Relaxed structures from a DFT study of Ba on Si's site in Si (Fd-3m)

They can include metastable forms and reference structures, such as a clean host or a free molecule. Learned potentials proposed many of the starting structures, and made any amorphous part.

A periodic cell (BaSi53, charge -2), relaxed in r2SCAN:
54
Lattice="8.1665 -8.1665 0 8.1665 0 8.1665 0 -8.1665 8.1665" pbc="T T T"
Ba 8.852 -7.479 1.815
Si 4.757 -3.412 1.903
Si 6.729 -5.351 2.732
Si 2.819 -1.437 2.731
Si 3.427 -4.74 3.338
Si 8.828 -10.29 3.449
Si 6.041 -7.506 3.448
Si 7.481 -8.853 4.734
Si 4.72 -6.101 4.743
Si 10.221 -6.116 4.744
Si 2.068 -3.446 4.744
Si 7.465 -3.357 4.74
Si 4.813 -0.701 4.741
Si 8.891 -12.974 6.082
Si 6.113 -10.221 6.086
Si 11.59 -10.222 6.101
Si 8.848 -7.486 6.103
Si 3.36 -7.445 6.083
Si 6.11 -4.745 6.101
Si 7.515 -11.591 7.398
Si 10.219 -8.861 7.447
Si 4.743 -8.82 7.398
Si 12.953 -6.159 7.388
Si 7.473 -6.115 7.447
Si 10.176 -3.381 7.388
Si 1.902 -6.264 7.454
Si 4.769 -3.398 7.488
Si 7.643 -0.526 7.457
Si 6.147 -12.969 8.717
Si 11.504 -12.995 8.701
Si 3.368 -10.186 8.717
Si 14.368 -10.134 8.698
Si 8.829 -10.221 8.8
Si 6.114 -7.506 8.8
Si 11.581 -7.471 8.794
Si 8.864 -4.753 8.793
Si 10.214 -11.599 10.12
Si 12.97 -8.843 10.115
Si 4.736 -6.121 10.119
Si 7.492 -3.363 10.116
Si 7.468 -8.867 10.174
Si 10.218 -6.116 10.164
Si 14.294 -12.923 11.48
Si 6.081 -10.253 11.507
Si 11.577 -10.206 11.481
Si 8.844 -7.49 11.515
Si 11.658 -15.619 11.622
Si 8.883 -12.846 11.623
Si 12.934 -11.566 12.848
Si 10.218 -8.855 12.861
Si 7.478 -6.115 12.861
Si 11.588 -12.912 14.249
Si 8.803 -10.161 14.25
Si 14.34 -15.695 14.251

A periodic cell (BaSi53), relaxed in r2SCAN:
54
Lattice="8.1665 -8.1665 0 8.1665 0 8.1665 0 -8.1665 8.1665" pbc="T T T"
Ba 8.833 -7.461 1.826
Si 4.791 -3.422 2.054
Si 6.834 -5.483 2.503
Si 2.644 -1.285 2.463
Si 8.85 -10.325 3.443
Si 5.995 -7.48 3.45
Si 3.398 -4.782 3.399
Si 7.504 -8.828 4.695
Si 10.187 -6.144 4.687
Si 4.702 -6.122 4.823
Si 2.056 -3.456 4.804
Si 7.481 -3.331 4.826
Si 4.828 -0.688 4.811
Si 6.128 -10.207 6.038
Si 8.858 -12.997 6.101
Si 11.59 -10.224 6.126
Si 3.333 -7.488 6.119
Si 8.848 -7.485 6.092
Si 6.107 -4.745 6.131
Si 7.521 -11.541 7.386
Si 4.792 -8.826 7.399
Si 10.214 -8.848 7.442
Si 12.911 -6.151 7.386
Si 7.485 -6.121 7.443
Si 10.191 -3.43 7.398
Si 1.881 -6.279 7.468
Si 4.764 -3.402 7.513
Si 7.651 -0.52 7.474
Si 11.487 -13.012 8.708
Si 6.108 -12.905 8.667
Si 3.449 -10.252 8.69
Si 14.375 -10.126 8.71
Si 8.839 -10.203 8.802
Si 6.133 -7.498 8.804
Si 11.569 -7.472 8.801
Si 8.861 -4.769 8.804
Si 10.205 -11.596 10.114
Si 12.955 -8.845 10.113
Si 4.742 -6.126 10.111
Si 7.489 -3.378 10.112
Si 7.491 -8.846 10.168
Si 10.213 -6.124 10.168
Si 14.287 -12.924 11.477
Si 11.576 -10.216 11.478
Si 8.852 -7.486 11.53
Si 11.693 -15.663 11.609
Si 8.83 -12.802 11.618
Si 6.146 -10.192 11.567
Si 12.931 -11.571 12.837
Si 10.227 -8.864 12.856
Si 7.474 -6.109 12.851
Si 11.566 -12.936 14.2
Si 14.367 -15.658 14.275
Si 8.852 -10.138 14.286

A periodic cell (BaSi53, atomic moments summing to 0.7 μB), relaxed in r2SCAN:
54
Lattice="8.1665 -8.1665 0 8.1665 0 8.1665 0 -8.1665 8.1665" pbc="T T T"
Ba 8.836 -7.49 1.802
Si 4.775 -3.419 1.971
Si 6.809 -5.439 2.627
Si 2.723 -1.351 2.626
Si 3.409 -4.762 3.356
Si 8.831 -10.316 3.46
Si 6.013 -7.497 3.462
Si 7.489 -8.843 4.741
Si 10.207 -6.125 4.739
Si 4.702 -6.1 4.786
Si 2.07 -3.46 4.778
Si 7.462 -3.343 4.777
Si 4.82 -0.707 4.767
Si 8.853 -12.984 6.084
Si 6.111 -10.223 6.075
Si 11.589 -10.222 6.115
Si 3.348 -7.485 6.092
Si 8.848 -7.484 6.107
Si 6.11 -4.745 6.119
Si 7.519 -11.568 7.403
Si 10.218 -8.854 7.447
Si 4.764 -8.822 7.409
Si 1.893 -6.271 7.425
Si 12.932 -6.158 7.396
Si 7.48 -6.116 7.449
Si 10.182 -3.401 7.403
Si 7.633 -0.531 7.412
Si 4.769 -3.396 7.504
Si 11.492 -13.007 8.716
Si 6.124 -12.935 8.707
Si 3.418 -10.228 8.722
Si 14.376 -10.123 8.717
Si 8.838 -10.211 8.801
Si 6.123 -7.498 8.801
Si 11.574 -7.474 8.798
Si 8.861 -4.759 8.799
Si 10.211 -11.591 10.116
Si 12.96 -8.838 10.117
Si 4.743 -6.121 10.113
Si 7.493 -3.372 10.115
Si 7.485 -8.851 10.16
Si 10.212 -6.122 10.158
Si 14.287 -12.917 11.475
Si 6.119 -10.218 11.517
Si 11.582 -10.212 11.477
Si 8.848 -7.487 11.515
Si 11.679 -15.627 11.619
Si 8.869 -12.82 11.623
Si 12.933 -11.567 12.843
Si 10.225 -8.861 12.841
Si 7.473 -6.109 12.837
Si 14.343 -15.657 14.244
Si 11.586 -12.914 14.237
Si 8.847 -10.155 14.253

A periodic cell (BaSi53, charge +2), relaxed in r2SCAN:
54
Lattice="8.1665 -8.1665 0 8.1665 0 8.1665 0 -8.1665 8.1665" pbc="T T T"
Ba 8.3 -7.998 1.056
Si 4.797 -3.375 2.058
Si 7.096 -5.611 2.495
Si 2.547 -1.058 2.472
Si 8.846 -10.262 3.443
Si 3.416 -4.75 3.382
Si 6.065 -7.489 3.45
Si 7.521 -8.815 4.747
Si 4.733 -6.1 4.779
Si 10.231 -6.095 4.791
Si 2.062 -3.436 4.779
Si 7.475 -3.331 4.795
Si 4.812 -0.682 4.778
Si 8.89 -12.952 6.145
Si 6.155 -10.184 6.107
Si 11.575 -10.205 6.111
Si 8.868 -7.463 6.119
Si 3.386 -7.441 6.146
Si 6.126 -4.753 6.114
Si 6.948 -1.239 6.859
Si 7.549 -11.527 7.447
Si 4.812 -8.786 7.444
Si 10.228 -8.83 7.458
Si 1.965 -6.203 7.496
Si 7.503 -6.101 7.458
Si 12.954 -6.108 7.499
Si 4.677 -3.485 7.469
Si 10.24 -3.389 7.501
Si 11.49 -13.007 8.824
Si 6.156 -12.861 8.789
Si 14.182 -10.321 8.818
Si 3.481 -10.179 8.786
Si 8.874 -10.174 8.832
Si 6.158 -7.456 8.831
Si 11.573 -7.466 8.824
Si 8.87 -4.759 8.824
Si 10.239 -11.536 10.164
Si 7.523 -8.806 10.172
Si 12.928 -8.829 10.165
Si 4.798 -6.089 10.162
Si 10.231 -6.104 10.184
Si 7.506 -3.407 10.167
Si 6.174 -10.151 11.544
Si 8.873 -7.461 11.541
Si 11.638 -15.55 11.594
Si 14.305 -12.906 11.558
Si 8.939 -12.849 11.605
Si 11.596 -10.199 11.555
Si 12.963 -11.54 12.915
Si 10.266 -8.79 12.879
Si 7.541 -6.077 12.882
Si 14.33 -15.555 14.256
Si 11.618 -12.893 14.296
Si 8.973 -10.166 14.267

A periodic cell (BaSi53, charge +2, atomic moments summing to 0.7 μB), relaxed in r2SCAN:
54
Lattice="8.1665 -8.1665 0 8.1665 0 8.1665 0 -8.1665 8.1665" pbc="T T T"
Ba 8.398 -7.904 1.008
Si 4.804 -3.367 2.073
Si 7.047 -5.61 2.447
Si 2.54 -1.11 2.421
Si 8.854 -10.264 3.44
Si 6.065 -7.476 3.446
Si 3.414 -4.749 3.387
Si 7.524 -8.808 4.734
Si 4.748 -6.082 4.786
Si 10.212 -6.118 4.754
Si 2.078 -3.415 4.784
Si 7.499 -3.355 4.798
Si 4.792 -0.658 4.784
Si 8.848 -12.922 6.126
Si 6.155 -10.181 6.092
Si 11.579 -10.186 6.13
Si 3.414 -7.485 6.128
Si 8.865 -7.467 6.118
Si 6.145 -4.752 6.133
Si 6.929 -1.257 6.86
Si 2.136 -6.031 7.386
Si 7.527 -11.515 7.458
Si 4.821 -8.809 7.458
Si 10.217 -8.829 7.47
Si 7.504 -6.117 7.47
Si 12.921 -6.108 7.489
Si 4.719 -3.444 7.464
Si 10.237 -3.423 7.488
Si 6.117 -12.86 8.764
Si 3.482 -10.222 8.763
Si 8.866 -10.177 8.844
Si 6.155 -7.467 8.844
Si 11.565 -7.468 8.835
Si 8.866 -4.768 8.834
Si 11.557 -12.94 8.872
Si 14.214 -10.289 8.852
Si 10.22 -11.534 10.189
Si 7.51 -8.823 10.194
Si 12.924 -8.824 10.179
Si 4.797 -6.111 10.187
Si 10.225 -6.109 10.197
Si 7.508 -3.412 10.179
Si 11.614 -15.593 11.584
Si 8.903 -12.874 11.595
Si 14.304 -12.914 11.568
Si 6.167 -10.158 11.587
Si 11.591 -10.197 11.567
Si 8.866 -7.468 11.552
Si 12.955 -11.548 12.916
Si 10.239 -8.81 12.896
Si 7.522 -6.102 12.899
Si 14.297 -15.569 14.269
Si 11.594 -12.917 14.264
Si 8.955 -10.202 14.276

A periodic cell (BaSi53, charge -1, atomic moments summing to 0.4 μB), relaxed in r2SCAN:
54
Lattice="8.1665 -8.1665 0 8.1665 0 8.1665 0 -8.1665 8.1665" pbc="T T T"
Ba 8.855 -7.48 1.788
Si 4.763 -3.405 1.976
Si 6.804 -5.437 2.601
Si 2.733 -1.359 2.601
Si 8.837 -10.303 3.443
Si 6.028 -7.498 3.443
Si 3.412 -4.756 3.373
Si 7.495 -8.84 4.718
Si 10.205 -6.13 4.721
Si 4.717 -6.12 4.774
Si 2.049 -3.449 4.774
Si 7.481 -3.352 4.778
Si 4.817 -0.685 4.778
Si 8.879 -12.987 6.097
Si 6.12 -10.213 6.065
Si 11.591 -10.227 6.111
Si 3.345 -7.456 6.099
Si 8.849 -7.486 6.105
Si 6.106 -4.744 6.11
Si 7.516 -11.571 7.393
Si 10.221 -8.859 7.445
Si 4.761 -8.819 7.394
Si 12.937 -6.154 7.388
Si 7.475 -6.113 7.445
Si 10.18 -3.398 7.388
Si 1.908 -6.256 7.46
Si 4.766 -3.402 7.5
Si 7.63 -0.542 7.468
Si 11.501 -12.998 8.707
Si 6.122 -12.931 8.699
Si 3.403 -10.212 8.7
Si 14.364 -10.137 8.707
Si 8.835 -10.215 8.801
Si 6.119 -7.5 8.801
Si 11.578 -7.472 8.797
Si 8.862 -4.756 8.798
Si 10.213 -11.597 10.119
Si 12.962 -8.849 10.116
Si 4.738 -6.12 10.118
Si 7.486 -3.372 10.117
Si 7.475 -8.859 10.169
Si 10.218 -6.116 10.165
Si 14.296 -12.93 11.485
Si 6.11 -10.223 11.543
Si 11.57 -10.205 11.485
Si 8.847 -7.487 11.518
Si 11.673 -15.637 11.617
Si 8.863 -12.832 11.618
Si 12.933 -11.568 12.841
Si 10.217 -8.854 12.866
Si 7.481 -6.117 12.866
Si 11.578 -12.923 14.229
Si 14.356 -15.683 14.269
Si 8.817 -10.147 14.267

A periodic cell (BaSi53, charge +1, atomic moments summing to 0.4 μB), relaxed in r2SCAN:
54
Lattice="8.1665 -8.1665 0 8.1665 0 8.1665 0 -8.1665 8.1665" pbc="T T T"
Ba 8.83 -7.473 1.831
Si 4.788 -3.42 2.066
Si 6.853 -5.501 2.5
Si 2.638 -1.281 2.472
Si 3.39 -4.783 3.395
Si 8.854 -10.33 3.458
Si 5.993 -7.474 3.464
Si 7.503 -8.828 4.715
Si 10.187 -6.144 4.706
Si 4.698 -6.102 4.826
Si 2.069 -3.46 4.813
Si 7.468 -3.33 4.827
Si 4.83 -0.702 4.811
Si 6.122 -10.213 6.043
Si 8.823 -12.987 6.086
Si 11.591 -10.222 6.136
Si 3.346 -7.52 6.1
Si 8.848 -7.485 6.103
Si 6.11 -4.743 6.141
Si 7.515 -11.538 7.398
Si 4.796 -8.83 7.41
Si 10.215 -8.848 7.447
Si 1.884 -6.28 7.398
Si 7.486 -6.12 7.449
Si 12.904 -6.147 7.399
Si 10.197 -3.433 7.408
Si 7.64 -0.526 7.391
Si 4.766 -3.399 7.521
Si 11.476 -13.023 8.733
Si 6.098 -12.897 8.682
Si 3.46 -10.262 8.704
Si 14.387 -10.112 8.736
Si 8.841 -10.202 8.803
Si 6.135 -7.497 8.805
Si 11.568 -7.474 8.803
Si 8.861 -4.768 8.806
Si 10.195 -11.594 10.119
Si 12.955 -8.833 10.122
Si 4.741 -6.137 10.116
Si 7.501 -3.377 10.119
Si 7.493 -8.845 10.163
Si 10.212 -6.125 10.164
Si 14.278 -12.916 11.466
Si 11.585 -10.224 11.469
Si 8.852 -7.485 11.519
Si 11.693 -15.666 11.616
Si 8.829 -12.8 11.625
Si 6.152 -10.188 11.561
Si 12.932 -11.571 12.838
Si 10.234 -8.867 12.827
Si 7.468 -6.102 12.822
Si 11.571 -12.931 14.204
Si 14.351 -15.621 14.252
Si 8.889 -10.149 14.266

A periodic cell (BaSi53, charge +2), relaxed in r2SCAN:
54
Lattice="8.1665 -8.1665 0 8.1665 0 8.1665 0 -8.1665 8.1665" pbc="T T T"
Ba 8.814 -7.52 1.827
Si 4.769 -3.401 2.076
Si 6.878 -5.527 2.5
Si 2.643 -1.288 2.501
Si 3.384 -4.785 3.395
Si 8.86 -10.339 3.481
Si 5.994 -7.475 3.479
Si 7.502 -8.832 4.743
Si 10.187 -6.147 4.719
Si 4.698 -6.086 4.83
Si 2.082 -3.471 4.832
Si 7.453 -3.337 4.811
Si 4.83 -0.715 4.809
Si 8.795 -12.988 6.087
Si 6.115 -10.221 6.057
Si 11.594 -10.22 6.149
Si 3.348 -7.541 6.086
Si 8.85 -7.483 6.113
Si 6.114 -4.739 6.149
Si 7.627 -0.537 7.311
Si 7.509 -11.54 7.418
Si 4.795 -8.828 7.419
Si 1.876 -6.294 7.356
Si 12.901 -6.139 7.41
Si 10.194 -3.432 7.409
Si 10.217 -8.845 7.453
Si 7.489 -6.117 7.454
Si 4.772 -3.395 7.53
Si 11.467 -13.034 8.75
Si 6.076 -12.882 8.71
Si 3.453 -10.26 8.711
Si 8.842 -10.199 8.803
Si 14.401 -10.098 8.753
Si 6.136 -7.493 8.804
Si 11.569 -7.471 8.806
Si 8.862 -4.764 8.805
Si 10.194 -11.59 10.116
Si 12.958 -8.82 10.124
Si 4.746 -6.14 10.116
Si 7.514 -3.374 10.124
Si 7.496 -8.839 10.156
Si 10.212 -6.121 10.159
Si 14.273 -12.903 11.458
Si 11.597 -10.229 11.458
Si 8.853 -7.481 11.509
Si 11.693 -15.663 11.615
Si 8.837 -12.809 11.617
Si 6.156 -10.178 11.55
Si 12.931 -11.569 12.839
Si 10.243 -8.867 12.797
Si 7.467 -6.091 12.797
Si 14.342 -15.586 14.232
Si 11.574 -12.926 14.208
Si 8.915 -10.156 14.235

A periodic cell (BaSi127), relaxed in r2SCAN:
128
Lattice="10.8887 -10.8887 0 10.8887 0 10.8887 0 -10.8887 10.8887" pbc="T T T"
Ba 11.559 -10.192 1.776
Si 7.508 -6.146 2.059
Si 4.758 -3.395 2.056
Si 9.565 -8.204 2.538
Si 2.658 -1.296 2.512
Si 6.12 -7.494 3.42
Si 3.398 -4.77 3.417
Si 11.58 -13.037 3.478
Si 8.733 -10.193 3.483
Si 10.226 -11.549 4.756
Si 12.911 -8.866 4.753
Si 4.767 -6.123 4.766
Si 2.053 -3.46 4.843
Si 7.486 -3.404 4.764
Si 4.825 -0.691 4.846
Si 7.422 -8.838 4.852
Si 10.199 -6.059 4.852
Si 8.85 -12.928 6.104
Si 11.569 -10.208 6.144
Si 3.403 -7.488 6.127
Si 6.126 -4.763 6.136
Si 11.56 -15.686 6.168
Si 14.299 -12.937 6.161
Si 6.088 -10.22 6.175
Si 8.84 -7.479 6.163
Si 10.207 -14.28 7.48
Si 7.497 -11.573 7.483
Si 12.931 -11.569 7.5
Si 4.743 -8.85 7.506
Si 10.209 -8.846 7.501
Si 15.642 -8.844 7.481
Si 2.042 -6.143 7.5
Si 7.479 -6.117 7.514
Si 12.935 -6.138 7.483
Si 4.772 -3.41 7.511
Si 10.209 -3.381 7.507
Si 7.508 -0.682 7.502
Si 11.599 -18.407 8.84
Si 8.838 -15.641 8.832
Si 6.138 -12.944 8.836
Si 3.369 -10.183 8.847
Si 14.293 -15.668 8.861
Si 11.567 -12.931 8.855
Si 17.029 -12.932 8.862
Si 8.847 -10.213 8.856
Si 14.294 -10.205 8.855
Si 6.11 -7.486 8.864
Si 11.573 -7.486 8.857
Si 8.845 -4.748 8.864
Si 10.246 -16.99 10.15
Si 7.483 -14.3 10.217
Si 12.933 -14.294 10.207
Si 10.209 -11.57 10.214
Si 15.657 -11.57 10.207
Si 4.789 -11.536 10.154
Si 1.967 -8.919 10.2
Si 18.355 -8.883 10.151
Si 7.485 -8.846 10.208
Si 12.932 -8.847 10.213
Si 4.757 -6.132 10.237
Si 10.208 -6.122 10.208
Si 15.661 -6.122 10.216
Si 7.493 -3.395 10.239
Si 12.899 -3.427 10.154
Si 10.285 -0.607 10.205
Si 8.801 -18.326 11.423
Si 3.462 -12.988 11.43
Si 14.244 -18.421 11.496
Si 19.782 -12.884 11.498
Si 6.13 -15.659 11.602
Si 17.013 -15.653 11.567
Si 11.563 -15.649 11.568
Si 8.845 -12.935 11.573
Si 14.294 -12.931 11.569
Si 6.13 -10.216 11.568
Si 11.57 -10.209 11.576
Si 17.011 -10.201 11.568
Si 8.847 -7.485 11.569
Si 14.296 -7.484 11.573
Si 11.578 -4.768 11.569
Si 12.932 -17.028 12.893
Si 10.208 -14.291 12.932
Si 15.655 -14.293 12.926
Si 7.489 -11.571 12.931
Si 12.934 -11.572 12.929
Si 18.39 -11.57 12.893
Si 4.751 -8.844 12.892
Si 10.207 -8.845 12.929
Si 15.653 -8.846 12.932
Si 7.485 -6.123 12.926
Si 12.934 -6.127 12.932
Si 10.207 -3.389 12.893
Si 17.004 -18.385 14.279
Si 14.282 -15.663 14.279
Si 8.856 -15.648 14.307
Si 19.747 -15.643 14.279
Si 6.131 -12.924 14.306
Si 11.57 -12.931 14.294
Si 17.025 -12.92 14.28
Si 8.849 -10.21 14.293
Si 14.292 -10.208 14.294
Si 11.572 -7.487 14.293
Si 14.402 -21.11 14.367
Si 11.554 -18.261 14.372
Si 15.651 -17.016 15.633
Si 12.93 -14.297 15.647
Si 18.377 -14.29 15.634
Si 15.658 -11.569 15.647
Si 7.482 -8.848 15.645
Si 10.21 -6.12 15.646
Si 10.21 -11.569 15.652
Si 12.931 -8.848 15.652
Si 14.288 -18.378 16.991
Si 19.738 -18.376 17.001
Si 17.014 -15.653 17
Si 8.85 -12.93 17.016
Si 14.291 -12.931 17.002
Si 11.57 -10.21 17.014
Si 17.05 -21.087 17.059
Si 11.581 -15.615 17.065
Si 18.376 -17.014 18.357
Si 15.654 -14.293 18.359
Si 12.936 -11.574 18.367
Si 10.205 -8.844 18.365
Si 19.771 -21.127 19.732
Si 17.004 -18.365 19.722
Si 14.304 -15.667 19.723
Si 11.544 -12.897 19.736

A periodic cell (BaSi127, charge +2), relaxed in r2SCAN:
128
Lattice="10.8887 -10.8887 0 10.8887 0 10.8887 0 -10.8887 10.8887" pbc="T T T"
Ba 11.027 -10.716 1.083
Si 7.466 -6.112 2.065
Si 4.778 -3.423 2.065
Si 9.765 -8.335 2.51
Si 2.539 -1.112 2.491
Si 6.107 -7.495 3.404
Si 3.392 -4.78 3.403
Si 11.56 -13.006 3.469
Si 8.764 -10.213 3.475
Si 10.216 -11.559 4.774
Si 7.422 -8.835 4.822
Si 12.929 -8.847 4.808
Si 4.755 -6.132 4.765
Si 10.188 -6.103 4.797
Si 2.052 -3.462 4.819
Si 7.484 -3.403 4.765
Si 4.782 -0.698 4.795
Si 8.842 -12.934 6.121
Si 14.28 -12.933 6.141
Si 11.565 -10.21 6.146
Si 3.395 -7.492 6.128
Si 8.842 -7.494 6.142
Si 6.12 -4.767 6.122
Si 11.548 -15.682 6.155
Si 6.093 -10.227 6.158
Si 10.204 -14.287 7.487
Si 7.489 -11.572 7.488
Si 12.923 -11.574 7.499
Si 4.748 -8.851 7.494
Si 10.201 -8.852 7.5
Si 15.646 -8.848 7.501
Si 2.036 -6.139 7.493
Si 7.471 -6.135 7.487
Si 12.926 -6.128 7.5
Si 4.75 -3.417 7.486
Si 10.182 -3.413 7.487
Si 7.464 -0.7 7.479
Si 8.844 -15.649 8.85
Si 6.13 -12.934 8.85
Si 16.986 -12.94 8.849
Si 11.607 -18.399 8.869
Si 14.28 -15.665 8.854
Si 11.562 -12.934 8.856
Si 3.38 -10.169 8.87
Si 8.842 -10.214 8.856
Si 14.282 -10.209 8.855
Si 6.111 -7.495 8.854
Si 11.566 -7.493 8.855
Si 8.835 -4.787 8.852
Si 9.674 -1.228 9.617
Si 10.241 -16.998 10.182
Si 7.488 -14.29 10.215
Si 12.926 -14.294 10.208
Si 10.205 -11.571 10.212
Si 15.632 -11.579 10.208
Si 4.782 -11.536 10.181
Si 1.989 -8.9 10.243
Si 12.923 -8.852 10.214
Si 18.349 -8.855 10.222
Si 7.482 -8.849 10.207
Si 4.731 -6.156 10.216
Si 10.197 -6.143 10.209
Si 15.647 -6.133 10.215
Si 7.394 -3.491 10.188
Si 12.928 -3.434 10.222
Si 14.25 -18.414 11.54
Si 8.822 -18.319 11.513
Si 3.46 -12.956 11.511
Si 6.122 -15.656 11.564
Si 16.958 -15.704 11.591
Si 11.565 -15.645 11.576
Si 19.621 -13.046 11.555
Si 8.846 -12.93 11.576
Si 14.279 -12.937 11.576
Si 6.132 -10.21 11.576
Si 11.563 -10.213 11.575
Si 16.985 -10.214 11.568
Si 8.839 -7.496 11.576
Si 14.285 -7.492 11.573
Si 11.563 -4.791 11.568
Si 12.954 -16.996 12.904
Si 10.21 -14.285 12.931
Si 15.642 -14.293 12.932
Si 7.491 -11.567 12.931
Si 12.923 -11.572 12.932
Si 18.35 -11.566 12.912
Si 10.203 -8.852 12.931
Si 15.637 -8.854 12.933
Si 4.78 -8.822 12.904
Si 7.482 -6.132 12.931
Si 12.923 -6.14 12.933
Si 10.209 -3.427 12.913
Si 14.354 -21.026 14.339
Si 17.015 -18.376 14.304
Si 11.64 -18.308 14.343
Si 19.727 -15.655 14.296
Si 8.851 -15.644 14.292
Si 14.288 -15.649 14.305
Si 6.132 -12.924 14.292
Si 11.566 -12.932 14.297
Si 17.012 -12.939 14.296
Si 8.845 -10.21 14.297
Si 14.281 -10.215 14.294
Si 11.562 -7.496 14.294
Si 10.207 -11.569 15.648
Si 15.65 -11.57 15.646
Si 10.206 -6.129 15.646
Si 15.653 -17.012 15.654
Si 12.921 -14.29 15.658
Si 18.373 -14.293 15.651
Si 7.486 -8.853 15.656
Si 12.928 -8.849 15.651
Si 17.007 -21.086 17.027
Si 14.301 -18.361 17.034
Si 19.732 -18.373 17.013
Si 11.574 -15.652 17.032
Si 17.012 -15.654 17.021
Si 8.847 -12.925 17.009
Si 14.294 -12.935 17.012
Si 11.565 -10.212 17.006
Si 18.379 -17.012 18.376
Si 15.655 -14.287 18.376
Si 12.96 -11.536 18.355
Si 10.239 -8.821 18.357
Si 19.708 -21.034 19.684
Si 17.012 -18.367 19.737
Si 14.303 -15.658 19.736
Si 11.648 -12.959 19.687

A periodic cell (BaSi127, charge +1, atomic moments summing to 0.4 μB), relaxed in r2SCAN:
128
Lattice="10.8887 -10.8887 0 10.8887 0 10.8887 0 -10.8887 10.8887" pbc="T T T"
Ba 11.554 -10.202 1.806
Si 7.496 -6.133 2.075
Si 4.77 -3.405 2.073
Si 9.574 -8.214 2.544
Si 2.655 -1.296 2.523
Si 6.115 -7.492 3.429
Si 3.4 -4.774 3.427
Si 11.59 -13.045 3.503
Si 8.727 -10.184 3.507
Si 10.226 -11.55 4.772
Si 12.91 -8.868 4.766
Si 4.767 -6.123 4.78
Si 7.489 -3.402 4.778
Si 7.416 -8.824 4.87
Si 10.188 -6.054 4.869
Si 2.067 -3.468 4.864
Si 4.832 -0.703 4.862
Si 8.847 -12.932 6.112
Si 3.399 -7.493 6.132
Si 6.128 -4.762 6.146
Si 11.556 -15.691 6.176
Si 14.304 -12.94 6.181
Si 6.086 -10.225 6.181
Si 11.57 -10.208 6.157
Si 8.837 -7.475 6.184
Si 10.209 -14.28 7.488
Si 7.498 -11.572 7.49
Si 12.933 -11.57 7.511
Si 4.745 -8.845 7.51
Si 10.209 -8.846 7.513
Si 15.641 -8.845 7.487
Si 2.047 -6.144 7.505
Si 7.475 -6.111 7.53
Si 12.934 -6.138 7.489
Si 4.778 -3.414 7.528
Si 10.207 -3.381 7.51
Si 7.508 -0.684 7.505
Si 11.561 -18.395 8.823
Si 8.834 -15.641 8.836
Si 6.14 -12.948 8.839
Si 3.384 -10.221 8.829
Si 14.291 -15.671 8.873
Si 11.566 -12.931 8.863
Si 17.034 -12.927 8.874
Si 8.848 -10.214 8.864
Si 14.294 -10.203 8.864
Si 6.107 -7.488 8.875
Si 11.575 -7.485 8.865
Si 8.851 -4.744 8.876
Si 1.953 -8.936 10.125
Si 10.29 -0.601 10.115
Si 10.235 -16.985 10.164
Si 7.482 -14.3 10.222
Si 12.932 -14.294 10.214
Si 10.208 -11.571 10.221
Si 15.658 -11.568 10.215
Si 4.796 -11.548 10.168
Si 18.347 -8.869 10.166
Si 7.485 -8.848 10.214
Si 12.934 -8.845 10.221
Si 4.74 -6.149 10.246
Si 10.212 -6.12 10.216
Si 15.662 -6.12 10.221
Si 7.512 -3.376 10.245
Si 12.914 -3.434 10.168
Si 8.791 -18.315 11.444
Si 3.473 -12.999 11.45
Si 14.213 -18.454 11.522
Si 19.815 -12.852 11.527
Si 6.13 -15.658 11.604
Si 17.015 -15.652 11.572
Si 11.561 -15.648 11.573
Si 8.844 -12.936 11.577
Si 14.293 -12.93 11.572
Si 6.132 -10.218 11.574
Si 11.571 -10.209 11.579
Si 17.011 -10.198 11.573
Si 8.849 -7.486 11.572
Si 14.298 -7.482 11.577
Si 11.582 -4.767 11.575
Si 12.918 -17.032 12.903
Si 10.206 -14.291 12.936
Si 15.655 -14.292 12.925
Si 7.49 -11.574 12.936
Si 12.934 -11.571 12.931
Si 18.394 -11.554 12.907
Si 4.748 -8.86 12.902
Si 10.209 -8.845 12.93
Si 15.653 -8.843 12.936
Si 7.487 -6.124 12.925
Si 12.937 -6.126 12.936
Si 10.223 -3.385 12.906
Si 17.001 -18.383 14.277
Si 14.284 -15.667 14.277
Si 8.856 -15.642 14.317
Si 19.745 -15.639 14.278
Si 6.138 -12.924 14.315
Si 11.57 -12.931 14.292
Si 17.029 -12.922 14.279
Si 8.85 -10.21 14.292
Si 14.293 -10.207 14.292
Si 11.573 -7.486 14.292
Si 14.408 -21.12 14.386
Si 11.546 -18.255 14.392
Si 15.651 -17.017 15.635
Si 12.929 -14.301 15.64
Si 18.378 -14.289 15.636
Si 10.211 -11.569 15.648
Si 15.664 -11.566 15.641
Si 7.478 -8.85 15.638
Si 12.933 -8.847 15.648
Si 10.214 -6.115 15.639
Si 14.291 -18.376 16.997
Si 19.726 -18.363 16.982
Si 17.014 -15.654 17.001
Si 8.856 -12.924 17.02
Si 14.305 -12.943 16.984
Si 11.572 -10.209 17.003
Si 17.053 -21.081 17.065
Si 11.587 -15.612 17.07
Si 12.949 -11.582 18.333
Si 10.197 -8.831 18.331
Si 18.375 -17.012 18.358
Si 15.657 -14.294 18.36
Si 19.756 -21.081 19.711
Si 17.002 -18.36 19.723
Si 14.31 -15.669 19.724
Si 11.59 -12.911 19.714
